Relaxed structures: Ta5MoN6

Biaxial strain was applied to Ta5MoN6 in the (0001) plane. Positive strain is tensile. The atoms and the rest of the lattice relaxed, so that the only stress is the imposed one.

Ta5MoN6 (P-6m2), relaxed in vdW-DF-C09 (SIESTA):
{"group": "P-6m2", "cell": {"a": 2.923, "c": 17.164}, "sites": [["Mo", "1e", "2/3", "1/3", 0], ["N", "2h", "1/3", "2/3", 0.0818], ["N", "2h", "1/3", "2/3", 0.2482], ["N", "2h", "1/3", "2/3", 0.4159], ["Ta", "1f", "2/3", "1/3", 0.5], ["Ta", "2i", "2/3", "1/3", 0.1644], ["Ta", "2i", "2/3", "1/3", 0.3322]]}

Ta5MoN6 (P-6m2), -1.2% biaxial strain in the (0001) plane, relaxed in r2SCAN (VASP):
{"group": "P-6m2", "cell": {"a": 2.901, "c": 17.313}, "sites": [["Mo", "1e", "2/3", "1/3", 0], ["N", "2h", "1/3", "2/3", 0.0818], ["N", "2h", "1/3", "2/3", 0.2483], ["N", "2h", "1/3", "2/3", 0.416], ["Ta", "1f", "2/3", "1/3", 0.5], ["Ta", "2i", "2/3", "1/3", 0.1646], ["Ta", "2i", "2/3", "1/3", 0.3323]]}

Ta5MoN6 (P-6m2), -1.2% biaxial strain in the (0001) plane, relaxed in PBEsol (VASP):
{"group": "P-6m2", "cell": {"a": 2.886, "c": 17.219}, "sites": [["Mo", "1e", "2/3", "1/3", 0], ["N", "2h", "1/3", "2/3", 0.0816], ["N", "2h", "1/3", "2/3", 0.2483], ["N", "2h", "1/3", "2/3", 0.416], ["Ta", "1f", "2/3", "1/3", 0.5], ["Ta", "2i", "2/3", "1/3", 0.1645], ["Ta", "2i", "2/3", "1/3", 0.3323]]}

Ta5MoN6 (P-6m2), -1.2% biaxial strain in the (0001) plane, relaxed in vdW-DF-C09 (SIESTA):
{"group": "P-6m2", "cell": {"a": 2.888, "c": 17.263}, "sites": [["Mo", "1e", "2/3", "1/3", 0], ["N", "2h", "1/3", "2/3", 0.082], ["N", "2h", "1/3", "2/3", 0.2484], ["N", "2h", "1/3", "2/3", 0.416], ["Ta", "1f", "2/3", "1/3", 0.5], ["Ta", "2i", "2/3", "1/3", 0.1647], ["Ta", "2i", "2/3", "1/3", 0.3324]]}

Ta5MoN6 (P-6m2), +1.2% biaxial strain in the (0001) plane, relaxed in r2SCAN (VASP):
{"group": "P-6m2", "cell": {"a": 2.971, "c": 17.143}, "sites": [["Mo", "1e", "2/3", "1/3", 0], ["N", "2h", "1/3", "2/3", 0.0819], ["N", "2h", "1/3", "2/3", 0.2481], ["N", "2h", "1/3", "2/3", 0.4159], ["Ta", "1f", "2/3", "1/3", 0.5], ["Ta", "2i", "2/3", "1/3", 0.1642], ["Ta", "2i", "2/3", "1/3", 0.3321]]}

Ta5MoN6 (P-6m2), +1.2% biaxial strain in the (0001) plane, relaxed in PBEsol (VASP):
{"group": "P-6m2", "cell": {"a": 2.956, "c": 17.037}, "sites": [["Mo", "1e", "2/3", "1/3", 0], ["N", "2h", "1/3", "2/3", 0.0816], ["N", "2h", "1/3", "2/3", 0.248], ["N", "2h", "1/3", "2/3", 0.4159], ["Ta", "1f", "2/3", "1/3", 0.5], ["Ta", "2i", "2/3", "1/3", 0.1641], ["Ta", "2i", "2/3", "1/3", 0.3321]]}

Ta5MoN6 (P-6m2), +1.2% biaxial strain in the (0001) plane, relaxed in vdW-DF-C09 (SIESTA):
{"group": "P-6m2", "cell": {"a": 2.958, "c": 17.084}, "sites": [["Mo", "1e", "2/3", "1/3", 0], ["N", "2h", "1/3", "2/3", 0.0819], ["N", "2h", "1/3", "2/3", 0.2481], ["N", "2h", "1/3", "2/3", 0.4159], ["Ta", "1f", "2/3", "1/3", 0.5], ["Ta", "2i", "2/3", "1/3", 0.1642], ["Ta", "2i", "2/3", "1/3", 0.3321]]}

Ta5MoN6 (P-6m2), +2.4% biaxial strain in the (0001) plane, relaxed in r2SCAN (VASP):
{"group": "P-6m2", "cell": {"a": 3.006, "c": 17.069}, "sites": [["Mo", "1e", "2/3", "1/3", 0], ["N", "2h", "1/3", "2/3", 0.082], ["N", "2h", "1/3", "2/3", 0.2481], ["N", "2h", "1/3", "2/3", 0.4159], ["Ta", "1f", "2/3", "1/3", 0.5], ["Ta", "2i", "2/3", "1/3", 0.164], ["Ta", "2i", "2/3", "1/3", 0.332]]}

Ta5MoN6 (P-6m2), +2.4% biaxial strain in the (0001) plane, relaxed in PBEsol (VASP):
{"group": "P-6m2", "cell": {"a": 2.991, "c": 16.962}, "sites": [["Mo", "1e", "2/3", "1/3", 0], ["N", "2h", "1/3", "2/3", 0.0818], ["N", "2h", "1/3", "2/3", 0.248], ["N", "2h", "1/3", "2/3", 0.4159], ["Ta", "1f", "2/3", "1/3", 0.5], ["Ta", "2i", "2/3", "1/3", 0.164], ["Ta", "2i", "2/3", "1/3", 0.332]]}

Ta5MoN6 (P-6m2), +2.4% biaxial strain in the (0001) plane, relaxed in vdW-DF-C09 (SIESTA):
{"group": "P-6m2", "cell": {"a": 2.993, "c": 17.01}, "sites": [["Mo", "1e", "2/3", "1/3", 0], ["N", "2h", "1/3", "2/3", 0.0821], ["N", "2h", "1/3", "2/3", 0.2481], ["N", "2h", "1/3", "2/3", 0.4159], ["Ta", "1f", "2/3", "1/3", 0.5], ["Ta", "2i", "2/3", "1/3", 0.1641], ["Ta", "2i", "2/3", "1/3", 0.3321]]}

Ta5MoN6 (P-6m2), +2.4% biaxial strain in the (0001) plane, other dimensions held, relaxed in r2SCAN (VASP):
{"group": "P-6m2", "cell": {"a": 3.006, "c": 17.223}, "sites": [["Mo", "1e", "2/3", "1/3", 0], ["N", "2h", "1/3", "2/3", 0.0821], ["N", "2h", "1/3", "2/3", 0.2481], ["N", "2h", "1/3", "2/3", 0.4159], ["Ta", "1f", "2/3", "1/3", 0.5], ["Ta", "2i", "2/3", "1/3", 0.1641], ["Ta", "2i", "2/3", "1/3", 0.3321]]}

Ta5MoN6 (P-6m2), +2.4% biaxial strain in the (0001) plane, other dimensions held, relaxed in PBEsol (VASP):
{"group": "P-6m2", "cell": {"a": 2.991, "c": 17.119}, "sites": [["Mo", "1e", "2/3", "1/3", 0], ["N", "2h", "1/3", "2/3", 0.0818], ["N", "2h", "1/3", "2/3", 0.248], ["N", "2h", "1/3", "2/3", 0.4159], ["Ta", "1f", "2/3", "1/3", 0.5], ["Ta", "2i", "2/3", "1/3", 0.164], ["Ta", "2i", "2/3", "1/3", 0.332]]}

Ta5MoN6 (P-6m2), +2.4% biaxial strain in the (0001) plane, other dimensions held, relaxed in vdW-DF-C09 (SIESTA):
{"group": "P-6m2", "cell": {"a": 2.993, "c": 17.164}, "sites": [["Mo", "1e", "2/3", "1/3", 0], ["N", "2h", "1/3", "2/3", 0.0821], ["N", "2h", "1/3", "2/3", 0.2482], ["N", "2h", "1/3", "2/3", 0.4159], ["Ta", "1f", "2/3", "1/3", 0.5], ["Ta", "2i", "2/3", "1/3", 0.1642], ["Ta", "2i", "2/3", "1/3", 0.3322]]}
